Relaxed structures: Bi2Se2Te

A uniaxial stress strained Bi2Se2Te along [11-20]. Positive strain is tensile. The atoms and the rest of the lattice relaxed, so that the only stress is the imposed one.

Bi2Se2Te (R-3m), -0.8% uniaxial strain along [11-20], relaxed in PBE+D3(BJ) (GPAW) (doubtful):
{"group": "C2/m", "cell": {"a": 7.338, "b": 4.197, "c": 9.968, "beta": 104.5}, "sites": [["Bi", "4i", 0.0939, 0.5, 0.7818], ["Se", "4i", 0.2075, 0, 0.6232], ["Te", "2a", 0, 0, 0]]}

Bi2Se2Te (R-3m), +0.8% uniaxial strain along [11-20], relaxed in PBE+D3(BJ) (GPAW) (doubtful):
{"group": "C2/m", "cell": {"a": 7.303, "b": 4.265, "c": 9.883, "beta": 103.89}, "sites": [["Bi", "4i", 0.094, 0.5, 0.7815], ["Se", "4i", 0.2081, 0, 0.6233], ["Te", "2a", 0, 0, 0]]}

Bi2Se2Te (R-3m), +1.6% uniaxial strain along [11-20], relaxed in PBE+D3(BJ) (GPAW):
{"group": "C2/m", "cell": {"a": 7.284, "b": 4.299, "c": 9.842, "beta": 103.59}, "sites": [["Bi", "4i", 0.0938, 0.5, 0.7813], ["Se", "4i", 0.208, 0, 0.6234], ["Te", "2a", 0, 0, 0]]}

Bi2Se2Te (R-3m), +1.6% uniaxial strain along [11-20], other dimensions held, relaxed in PBE+D3(BJ) (GPAW) (doubtful):
{"group": "C2/m", "cell": {"a": 7.329, "b": 4.299, "c": 9.907, "beta": 104.28}, "sites": [["Bi", "4i", 0.0924, 0.5, 0.7818], ["Se", "4i", 0.2057, 0, 0.6249], ["Te", "2a", 0, 0, 0]]}
